Computed properties of K4HfTi3S8 (R-3m)

K4HfTi3S8 was built from KZrS2 (R-3m) by replacing Zr by Hf, then replacing 75% of the Hf by Ti in an ordered pattern.

r2SCAN: meta-GGA DFT (VASP), gave the structure
PBEsol: plane-wave DFT (VASP), relaxed for itself
PET-MAD-S 1.6: machine-learned potential, relaxed for itself

Computing times, on virtual CPUs of a shared Intel Xeon server
Method | k-points | One run
r2SCAN (VASP) | 5×5×5 | not given
PBEsol (VASP) | 5×5×5 | not given
MS0 (VASP) | 5×5×5 | not given
PET-MAD-S 1.6 | n/a | under 1 s on 1 CPU
PBEsol+DMFT (w2dynamics) | 6×6×6 | 11 min on 8 CPUs
One run is the wall time to compute the 16-atom cell from scratch, at fixed geometry with those k-points, plus any analysis of its bands, orbitals and charges, which differs between methods. DMFT's k-points and times are for primitive cells, which can have fewer atoms, and one run covers its bands and all the iterations of its loop.

The formation energy's elemental references include the S8 molecule. The density of states is a broadened average over interpolated bands, and can be 20% or more from the value at the Fermi level itself.

The crystal is trigonal, R-3m (No. 166, hexagonal axes), with a = 7.273 Å, c = 21.978 Å. Its sites are S 6c (0, 0, 0.2298), 18h (0.1644, 0.3288, 0.1023); K 3a (0, 0, 0), 9e (0, 1/2, 0); Ti 9d (0, 1/2, 1/2); Hf 3b (0, 0, 1/2).

At 0 K, PET-MAD-S 1.6 finds no imaginary vibration at the zone centre. Its r2SCAN energy of mixing from KHfS2 and KTiS2 in the R-3m structure is −9 meV/atom.

Formation energy (eV/atom): r2SCAN gives −1.614, PBEsol gives −1.447, PET-MAD-S 1.6 gives −1.644
Volume per atom (Å³): r2SCAN gives 20.98, PBEsol gives 20.22, PET-MAD-S 1.6 gives 20.90
Bulk modulus (GPa): PET-MAD-S 1.6 gives 60
Density of states within 0.4 eV of E_F (states/eV per atom): r2SCAN gives 0.61, PBEsol gives 0.56

It has no band gap in r2SCAN, and the states at the Fermi level are mainly Ti d. Dynamical mean-field theory (PBEsol+DMFT in w2dynamics; U = 3.7 eV and J = 0.57 eV on Ti d; a static U of 3 eV on S p) describes the paramagnet at 600 K. Such results depend on U and J, and some true Mott insulators stay metals. The paramagnet is a Fermi liquid. It has a mass enhancement of 1.8 and unscreened d moments of up to 0.7 μB.